Relaxed structures: Y6Al2C

The outermost plane of Al on both faces of a (111) film of Y6Al2C was replaced by Ga, In or Sn. The film has 18 atoms in its cell. They relaxed, at the in-plane lattice that an earlier step gave it.

A (111) film of Y6Al2C, about 11 Å thick (on the ordered crystal's own axes), relaxed in PBEsol:
18
Lattice="6.7813 0 0 -3.3906 5.8727 0 0 0 21.3055" pbc="T T F"
Y 3.391 0.033 6.451
Y 1.724 2.92 6.451
Y 5.057 2.92 6.451
Al 0 0 6.738
C 3.391 1.958 7.889
Y 1.728 0.998 9.236
Y 5.053 0.998 9.236
Al 0 3.915 9.215
Y 3.391 3.878 9.236
Y 0 1.995 12.07
Al 3.391 1.958 12.091
Y -1.663 4.875 12.07
Y 1.663 4.875 12.07
C 0 3.915 13.416
Al 0 0 14.567
Y -1.666 2.953 14.855
Y 1.666 2.953 14.855
Y 0 5.839 14.855

A (111) film of Y6Al2C, about 11 Å thick (on the ordered crystal's own axes), with Ga for the outermost Al, relaxed in PBEsol:
18
Lattice="6.7813 0 0 -3.3906 5.8727 0 0 0 21.4041" pbc="T T F"
Y 3.391 0.034 6.506
Y 1.724 2.92 6.506
Y 5.057 2.92 6.506
Ga 0 0 6.879
C 3.391 1.958 7.935
Y 1.725 0.996 9.282
Y 5.056 0.996 9.282
Al 0 3.915 9.27
Y 3.391 3.881 9.282
Y 0 1.992 12.122
Al 3.391 1.958 12.134
Y -1.666 4.877 12.122
Y 1.666 4.877 12.122
C 0 3.915 13.469
Ga 0 0 14.525
Y -1.666 2.953 14.898
Y 1.666 2.953 14.898
Y 0 5.839 14.898

A (111) film of Y6Al2C, about 11 Å thick (on the ordered crystal's own axes), with In for the outermost Al, relaxed in PBEsol:
18
Lattice="6.7813 0 0 -3.3906 5.8727 0 0 0 21.4041" pbc="T T F"
Y 3.391 0.033 6.493
Y 1.724 2.92 6.493
Y 5.058 2.92 6.493
In 0 0 6.685
C 3.391 1.958 7.931
Y 1.738 1.004 9.296
Y 5.043 1.004 9.296
Al 0 3.915 9.266
Y 3.391 3.866 9.296
Y 0 2.007 12.108
Al 3.391 1.958 12.138
Y -1.652 4.869 12.108
Y 1.652 4.869 12.108
C 0 3.915 13.473
In 0 0 14.719
Y -1.667 2.953 14.911
Y 1.667 2.953 14.911
Y 0 5.84 14.911

A (111) film of Y6Al2C, about 11 Å thick (on the ordered crystal's own axes), with Sn for the outermost Al, relaxed in PBEsol:
18
Lattice="6.7813 0 0 -3.3906 5.8727 0 0 0 21.4041" pbc="T T F"
Y 3.391 0.035 6.51
Y 1.726 2.919 6.51
Y 5.056 2.919 6.51
Sn 0 0 6.631
C 3.391 1.958 7.934
Al 0 3.915 9.248
Y 1.734 1.001 9.302
Y 5.047 1.001 9.302
Y 3.391 3.87 9.302
Y 0 2.003 12.102
Y -1.656 4.871 12.102
Y 1.656 4.871 12.102
Al 3.391 1.958 12.156
C 0 3.915 13.47
Sn 0 0 14.773
Y -1.665 2.954 14.894
Y 1.665 2.954 14.894
Y 0 5.838 14.894
